Relaxed structures: CsSrCO3F

In CsSrCO3F, one Sr atom in 4 was replaced by La or Lu. All runs used one cell of 28 atoms, in which the atoms and the lattice relaxed.

La substituting for Sr in CsSrCO3F (Amm2), 1 in 4, spin-polarized, relaxed in r2SCAN (VASP):
28
Lattice="-5.3669 0 4.9994 5.3669 0 4.9994 0 9.2986 4.9994" pbc="T T T"
O -1.516 0.936 2.5
O 1.516 0.936 2.5
La 0 3.091 2.5
F 0 3.09 4.924
Cs 0 9.233 4.965
O -1.605 0.936 7.499
O 1.605 0.936 7.499
C -2.719 1.574 7.499
C 2.719 1.574 7.499
O -2.739 2.873 7.499
O 2.739 2.873 7.499
Sr 0 3.119 7.499
O -4.251 5.491 7.499
O -1.12 5.543 7.499
O 1.12 5.543 7.499
O 4.251 5.491 7.499
C 0 6.192 7.499
O 0 7.485 7.499
Sr -2.656 7.747 7.499
Sr 2.656 7.747 7.499
Cs -2.683 4.71 9.999
Cs 2.683 4.71 9.999
F -2.683 7.765 9.999
F 2.683 7.765 9.999
Cs 0 9.233 10.033
F 0 3.09 10.074
C 0 6.155 12.498
O 0 7.438 12.498

La substituting for Sr in CsSrCO3F (Amm2), 1 in 4, spin-polarized, relaxed in PBEsol (VASP) (doubtful: it relaxed to a cell whose proportions differ from the given one's by over 8%):
28
Lattice="-5.3367 0 4.9501 5.3367 0 4.9501 0 9.2418 4.9501" pbc="T T T"
O -1.491 0.931 2.475
O 1.491 0.931 2.475
La 0 3.074 2.475
F 0 3.075 4.866
Cs 0 9.176 4.915
O -1.592 0.93 7.425
O 1.592 0.93 7.425
C -2.71 1.569 7.425
C 2.71 1.569 7.425
O -2.731 2.872 7.425
O 2.731 2.872 7.425
Sr 0 3.101 7.425
O -4.219 5.44 7.425
O 4.219 5.44 7.425
O -1.123 5.503 7.425
O 1.123 5.503 7.425
C 0 6.153 7.425
O 0 7.451 7.425
Sr -2.64 7.699 7.425
Sr 2.64 7.699 7.425
Cs -2.668 4.681 9.9
Cs 2.668 4.681 9.9
F -2.668 7.715 9.9
F 2.668 7.715 9.9
Cs 0 9.176 9.935
F 0 3.075 9.984
C 0 6.108 12.375
O 0 7.396 12.375

Lu substituting for Sr in CsSrCO3F (Amm2), 1 in 4, relaxed in r2SCAN (VASP):
28
Lattice="-5.2895 0 5.0558 5.2895 0 5.0558 0 9.1432 5.0558" pbc="T T T"
O -1.379 0.982 2.528
O 1.379 0.982 2.528
Lu 0 3.042 2.528
F 0 3.043 4.686
O -1.655 0.97 7.584
O 1.655 0.97 7.584
C -2.776 1.606 7.584
C 2.776 1.606 7.584
O -2.813 2.9 7.584
O 2.813 2.9 7.584
Sr 0 3.066 7.584
O -4.186 5.256 7.584
O 4.186 5.256 7.584
O -1.118 5.434 7.584
O 1.118 5.434 7.584
C 0 6.084 7.584
O 0 7.376 7.584
Sr -2.624 7.617 7.584
Sr 2.624 7.617 7.584
Cs -2.645 4.61 10.112
Cs 2.645 4.61 10.112
F -2.645 7.648 10.112
F 2.645 7.648 10.112
Cs 0 9.099 10.148
F 0 3.043 10.481
C 0 5.933 12.639
O 0 7.22 12.639
Cs 0 9.099 15.131

Lu substituting for Sr in CsSrCO3F (Amm2), 1 in 4, relaxed in PBEsol (VASP) (doubtful: it relaxed to a cell whose proportions differ from the given one's by over 8%):
28
Lattice="-5.2711 0 4.984 5.2711 0 4.984 0 9.1068 4.984" pbc="T T T"
O -1.369 0.973 2.492
O 1.369 0.973 2.492
Lu 0 3.033 2.492
F 0 3.033 4.65
O -1.641 0.961 7.476
O 1.641 0.961 7.476
C -2.765 1.598 7.476
C 2.765 1.598 7.476
O -2.802 2.895 7.476
O 2.802 2.895 7.476
Sr 0 3.053 7.476
O -4.165 5.235 7.476
O 4.165 5.235 7.476
O -1.121 5.406 7.476
O 1.121 5.406 7.476
C 0 6.058 7.476
O 0 7.353 7.476
Sr -2.614 7.586 7.476
Sr 2.614 7.586 7.476
Cs -2.636 4.59 9.968
Cs 2.636 4.59 9.968
F -2.636 7.618 9.968
F 2.636 7.618 9.968
Cs 0 9.062 10.001
F 0 3.033 10.302
C 0 5.915 12.46
O 0 7.205 12.46
Cs 0 9.062 14.919
